Orthorhombic Ti4SiGe3 from first principles

Ti4SiGe3 was built from Ni4SiGe3 (Pm; itself made from NiGe by substitution) by replacing Ni by Ti.

We optimised the atoms and lattice with plane-wave PBEsol in VASP, keeping the symmetry.

Computing times, on virtual CPUs of a shared server
Method | k-points | One run
PBEsol (VASP) | 7×11×7 | 1.7 min on 4 CPUs
One run is the wall time to compute the 8-atom cell from scratch, at fixed geometry with those k-points, plus any analysis of its bands, orbitals and charges, which differs between methods.

The density of states is a broadened average over interpolated bands, and can be 20% or more from the value at the Fermi level itself. The orbitals' densities at the program's own Fermi level add up to more than the PBEsol density of states. Two such values in three are over 10% too low, and some by half.

The crystal is orthorhombic (Pmm2). Its primitive cell in POSCAR format:
Ti4SiGe3
1.0
-0.0014 6.4475 0
0 0 3.5067
6.0652 0.0013 0
Si Ti Ge
1 4 3
Direct
0.25 0 0.4184
0.4996 0 0.7483
0.495 0.5 0.2517
0.0004 0 0.7483
0.005 0.5 0.2517
0.75 0 0.0853
0.25 0.5 0.9145
0.75 0.5 0.5818

Formation energy (eV/atom): PBEsol gives −0.449
Volume per atom (Å³): PBEsol gives 17.14
Density of states at E_F (states/eV per atom): PBEsol gives 0.47

It has no band gap in PBEsol, and the states at the Fermi level are mainly Ti d. The machine-learned potential MACE-MPA-0 has no result, as it relaxes the crystal to another structure.